Relaxed structures: MgWO4

In MgWO4, every O atom was replaced by S or Se. Each began in the structure of MgWO4, and the atoms and the lattice relaxed within its symmetry.

MgWO4 (C2/c), relaxed in rVV10 (our DFT code):
{"group": "C2/c", "cell": {"a": 6.372, "b": 12.194, "c": 4.883, "beta": 129.93}, "sites": [["Mg", "4e", 0, 0.0966, 0.75], ["O", "8f", 0.2205, 0.3173, 0.2392], ["O", "8f", 0.2399, 0.4581, 0.7292], ["W", "4e", 0, 0.4031, 0.25]]}

MgWO4 (C2/c), relaxed in LDA (SIESTA):
{"group": "C2/c", "cell": {"a": 6.265, "b": 11.572, "c": 4.802, "beta": 129.55}, "sites": [["Mg", "4e", 0, 0.0998, 0.75], ["O", "8f", 0.2162, 0.3108, 0.2318], ["O", "8f", 0.2391, 0.4592, 0.7296], ["W", "4e", 0, 0.4019, 0.25]]}

MgWS4 (C2/c), relaxed in rVV10 (our DFT code):
{"group": "C2/c", "cell": {"a": 7.204, "b": 15.191, "c": 5.984, "beta": 125.57}, "sites": [["Mg", "4e", 0, 0.0714, 0.75], ["S", "8f", 0.2283, 0.4541, 0.7275], ["S", "8f", 0.2406, 0.3157, 0.2594], ["W", "4e", 0, 0.4081, 0.25]]}

MgWS4 (C2/c), relaxed in LDA (SIESTA):
{"group": "C2/c", "cell": {"a": 7.005, "b": 14.504, "c": 5.853, "beta": 124.67}, "sites": [["Mg", "4e", 0, 0.0711, 0.75], ["S", "8f", 0.2223, 0.4522, 0.7258], ["S", "8f", 0.2427, 0.3099, 0.26], ["W", "4e", 0, 0.4069, 0.25]]}

MgWSe4 (C2/c), relaxed in rVV10 (our DFT code):
{"group": "C2/c", "cell": {"a": 7.521, "b": 15.691, "c": 6.314, "beta": 124.69}, "sites": [["Mg", "4e", 0, 0.0697, 0.75], ["Se", "8f", 0.2246, 0.4524, 0.727], ["Se", "8f", 0.2455, 0.3115, 0.2611], ["W", "4e", 0, 0.4069, 0.25]]}

MgWSe4 (C2/c), relaxed in LDA (SIESTA):
{"group": "C2/c", "cell": {"a": 7.331, "b": 15.009, "c": 6.185, "beta": 124.06}, "sites": [["Mg", "4e", 0, 0.0692, 0.75], ["Se", "8f", 0.222, 0.4498, 0.7268], ["Se", "8f", 0.2448, 0.3067, 0.2566], ["W", "4e", 0, 0.4064, 0.25]]}
